Relaxed structures: VP

Films of VP with (10-10) faces were cut to different thicknesses. Each has the bulk's composition, and bare surfaces. The in-plane lattice was held at the bulk's, and all atoms relaxed.

The (10-10) surface of VP (P63/mmc), 5.4 Å film, relaxed in PBE (VASP):
8
Lattice="3.1371 0 0 0 6.2657 0 0 0 17.5277" pbc="T T F"
P 0 4.699 6.423
V 1.569 3.265 7.541
V 1.569 6.133 7.541
P 0 1.566 8.142
P 1.569 4.699 9.386
V 0 0.133 9.987
V 0 3 9.987
P 1.569 1.566 11.105

The (10-10) surface of VP (P63/mmc), 8.1 Å film, spin-polarized, relaxed in PBE (VASP):
12
Lattice="3.1371 0 0 0 6.2657 0 0 0 20.2444" pbc="T T F"
P 0 4.699 6.451
V 1.569 3.217 7.495
V 1.569 6.182 7.495
P 0 1.566 8.239
P 1.569 4.699 9.258
V 0 0 10.122
V 0 3.133 10.122
P 1.569 1.566 10.987
P 0 4.699 12.006
V 1.569 0.084 12.75
V 1.569 3.049 12.75
P 0 1.566 13.793

The (10-10) surface of VP (P63/mmc), 10.9 Å film, relaxed in PBE (VASP):
16
Lattice="3.1371 0 0 0 6.2657 0 0 0 22.961" pbc="T T F"
P 0 4.699 6.483
V 1.569 3.214 7.501
V 1.569 6.185 7.501
P 0 1.566 8.235
P 1.569 4.699 9.258
V 0 0.022 10.125
V 0 3.111 10.125
P 1.569 1.566 11.04
P 0 4.699 11.921
V 1.569 3.155 12.836
V 1.569 6.244 12.836
P 0 1.566 13.703
P 1.569 4.699 14.726
V 0 0.081 15.461
V 0 3.052 15.461
P 1.569 1.566 16.478

The (10-10) surface of VP (P63/mmc), 13.6 Å film, relaxed in PBE (VASP):
20
Lattice="3.1371 0 0 0 6.2657 0 0 0 25.6777" pbc="T T F"
P 0 4.699 6.481
V 1.569 3.212 7.5
V 1.569 6.186 7.5
P 0 1.566 8.236
P 1.569 4.699 9.253
V 0 0.02 10.123
V 0 3.113 10.123
P 1.569 1.566 11.03
P 0 4.699 11.928
V 1.569 0 12.839
V 1.569 3.133 12.839
P 0 1.566 13.75
P 1.569 4.699 14.648
V 0 3.153 15.555
V 0 6.246 15.555
P 1.569 1.566 16.425
P 0 4.699 17.442
V 1.569 0.079 18.178
V 1.569 3.054 18.178
P 0 1.566 19.197
